Tetragonal TiPt2Al5 from first principles

This crystal was modelled from TiCo2Al5 (I4/mmm) by replacing Co by Pt.

How was it computed?
Our DFT code relaxed the cell in r2SCAN, with our DFT code's soft PAW datasets, plane waves to 500 eV, Gaussian smearing of 0.1 eV. A copy was also relaxed with the hybrid HSE06 (our DFT code), PBEsol (our DFT code) and the machine-learned potential MACE-MPA-0.

Computing times, on virtual CPUs of a shared AMD EPYC server
Method | k-points | One run
r2SCAN (our DFT code) | 9×9×9 | 54 s on 1 CPU
r2SCAN (VASP) | 9×9×9 | not given
PBEsol (our DFT code) | 9×9×9 | 40 s on 1 CPU
r2SCAN+rVV10 (our DFT code) | 9×9×9 | 88 s on 1 CPU
HSE06 (our DFT code) | 7×7×7 | 65 s on 4 CPUs
HSE12 (our DFT code) | 7×7×7 | 54 s on 4 CPUs
MACE-MPA-0 | n/a | under 1 s on 1 CPU
One run is the wall time to compute the 8-atom cell from scratch, at fixed geometry with those k-points, plus any analysis of its bands, orbitals and charges, which differs between methods.

HSE06 tends to make a metal's bands too wide and its moments too large, so a GGA is often nearer to measurement. The density of states is a broadened average over interpolated bands, and can be 20% or more from the value at the Fermi level itself.

What does the calculation predict?
Formation energy (eV/atom): r2SCAN gives −0.742, HSE06 gives −0.801, PBEsol gives −0.696, MACE-MPA-0 gives −0.681
Volume per atom (Å³): r2SCAN gives 15.13, HSE06 gives 15.13, PBEsol gives 15.02, MACE-MPA-0 gives 15.31
Bulk modulus (GPa): r2SCAN gives 137, HSE06 gives 135, PBEsol gives 136, MACE-MPA-0 gives 114
Density of states at E_F (states/eV per atom): r2SCAN gives 0.29, HSE06 gives 0.26, PBEsol gives 0.31
Shear modulus (GPa): r2SCAN gives 77, HSE06 gives 77, PBEsol gives 74, MACE-MPA-0 gives 57
Debye temperature from elasticity (K): r2SCAN gives 419, HSE06 gives 418, PBEsol gives 411, MACE-MPA-0 gives 363

It has no band gap in r2SCAN. It has none in HSE06 or HSE12 either.

What is known of its stability?
At 0 K, PBEsol finds no imaginary vibration at the zone centre.

Where are the atoms?
The crystal is tetragonal (I4/mmm). Its primitive cell in POSCAR format:
TiPt2Al5
1.0
0 -4.0351 0
-4.0351 0 0
2.0175 -2.0175 -7.4328
Al Ti Pt
5 1 2
Direct
0.5 0.5 0
0.6333 0.8667 0.7334
0.3667 0.1333 0.2666
0.1333 0.3667 0.7334
0.8667 0.6333 0.2666
0 0 0
0.2352 0.7648 0.5296
0.7648 0.2352 0.4704